Crystal record: K2Mn3ZrF12 (R-3m)

The starting structure is that of Cs2Cu3ZrF12 (R-3m), with Cu replaced by Mn, and Cs replaced by K.

Method
VASP relaxed the atoms and the lattice in PBE+U, with PBE PAW potentials (F, K_sv, Mn_pv, Zr_sv), a 520 eV cutoff, Gaussian smearing of 0.05 eV, U = 3.9 eV on Mn d and 4×4×4 k-points along the computed cell's own vectors. r2SCAN was run once at that geometry, with no U, from the same starting spins. The spins are collinear and spin–orbit coupling is left out, so no moment has an orbital part. An atom's moment is the part within a sphere round it, so the atoms' moments needn't add up to the cell's. In a test, such moments on V to Ni lay typically 0.2 to 0.4 μB from measured ordered moments. In a test, a search of spin orders like the one below ended with antiparallel spins for three in four known antiferromagnets, and with parallel ones for seven in eight ferromagnets.

Computing times, on virtual CPUs of a shared server
Method | k-points | Work | Runs | Total CPU time
PBE+U (VASP) | 4×4×4 | 1 cell of 18 atoms, relaxed | 5 | 3 h
r2SCAN (VASP) | 4×4×4 | 1 cell of 18 atoms, fixed geometry | 1 | 1.7 h
A total includes any relaxation, mostly from another method's geometry, and further runs for band edges, spin states, other properties or references, whose cells and meshes can differ.

A machine-learned potential finds that the relaxed structure, once disturbed, distorts and gains about 23 meV per atom or more. The PBE+U formation energy is against the pure elements, each relaxed by the same method but with no U on Mn. It includes the fitted corrections of Wang et al. (2021) that the Materials Project uses: −0.462 eV for each F and −1.668 eV for each Mn. In a test on known compounds, such values lay typically 0.05 eV per atom from measured enthalpies, and over 0.18 in one case of ten. It doesn't show whether the crystal is stable against other compounds.

Structure
The crystal is trigonal (R-3m). Its 18-atom cell in POSCAR format:
K2Mn3ZrF12
1.0
3.8105 2.2 6.7149
-3.8105 2.2 6.7149
0 -4.3999 6.7149
F K Mn Zr
12 2 3 1
Direct
0.4332 0.4332 0.8083
0.8083 0.4332 0.4332
0.4332 0.8083 0.4332
0.5668 0.1917 0.5668
0.5668 0.5668 0.1917
0.1917 0.5668 0.5668
0.5864 0.171 0.171
0.171 0.171 0.5864
0.171 0.5864 0.171
0.829 0.4136 0.829
0.4136 0.829 0.829
0.829 0.829 0.4136
0.9161 0.9161 0.9161
0.0839 0.0839 0.0839
0 0.5 0.5
0.5 0 0.5
0.5 0.5 0
0.5 0.5 0.5

Spin moments in μB, in the same order of atoms:
PBE+U: −0.01 0.01 0.01 0.01 −0.01 0.01 0.00 0.04 0.00 0.00 0.00 0.04 0.00 0.00 4.67 4.67 −4.67 0.01
r2SCAN: −0.02 0.02 0.02 0.02 −0.02 0.02 0.00 0.06 0.00 0.00 0.00 0.06 0.00 0.00 4.61 4.61 −4.61 0.01

Results
Property | Method and value
Net spin moment of the 18-atom cell | PBE+U gives 5.00 μB, r2SCAN gives 5.00 μB
Formation energy | PBE+U gives −3.287 eV/atom
Volume | PBE+U gives 18.76 Å³ per atom

In PBE+U the state given has antiparallel spins that don't cancel, and a gap at the computed k-points. Its spins started with sizes of 5 μB on Mn. The crystal was first relaxed from a start with parallel spins, and one other pattern of signs was then tried at that geometry. That lay 8 meV per atom of Mn below the first state, so it was relaxed in its turn and is the one given. The first had parallel spins, with a net moment of 15.00 μB for this cell. So small a difference leaves the true order open. The relaxation kept the symmetry of the atoms and their starting spins. Any distortions of under 0.02 Å were then averaged out.